Relaxed structures: LiSbSe2

Films of LiSbSe2 with (010) faces were cut to different thicknesses. Each has the bulk's composition, and bare surfaces. The in-plane lattice was held at the bulk's, and all atoms relaxed.

The (010) surface of LiSbSe2 (Cm), 5.6 Å film, relaxed in LDA (VASP):
8
Lattice="5.6524 0.0009 0 -0.0646 5.617 0 0 0 15.8071" pbc="T T F"
Se 0.048 0.04 6.407
Sb 2.588 0.111 6.609
Se 2.836 2.842 6.576
Li 5.555 2.888 6.836
Li 5.588 0.08 8.971
Se 2.868 0.033 9.231
Sb 2.556 2.919 9.198
Se 0.015 2.849 9.4

The (010) surface of LiSbSe2 (Cm), 8.4 Å film, relaxed in LDA (VASP):
12
Lattice="5.6524 0.0009 0 -0.0646 5.617 0 0 0 18.6142" pbc="T T F"
Se 2.811 2.805 6.515
Se 5.645 0.027 6.556
Sb 2.498 0.209 6.566
Li 5.535 2.876 6.766
Li 0.044 0.035 9.307
Se 3.038 0.058 9.307
Se 0.044 2.809 9.307
Sb 2.629 2.911 9.307
Li 5.535 2.876 11.849
Sb 2.498 0.209 12.049
Se 5.645 0.027 12.059
Se 2.811 2.805 12.099

The (010) surface of LiSbSe2 (Cm), 11.2 Å film, relaxed in LDA (VASP):
16
Lattice="5.6524 0.0009 0 -0.0646 5.617 0 0 0 21.4213" pbc="T T F"
Se 0.002 0.044 6.525
Se 2.795 2.845 6.495
Sb 2.514 0.133 6.579
Li 5.516 2.884 6.808
Se 2.948 0.043 9.239
Sb 2.59 2.917 9.169
Li 0.007 0.054 9.293
Se 0.03 2.842 9.376
Se 0.063 0.033 12.045
Li -0.026 2.863 12.129
Se 2.916 2.851 12.182
Sb 2.622 0.108 12.253
Li 5.548 0.076 14.613
Sb 2.482 2.942 14.843
Se 2.827 0.036 14.926
Se -0.03 2.853 14.897
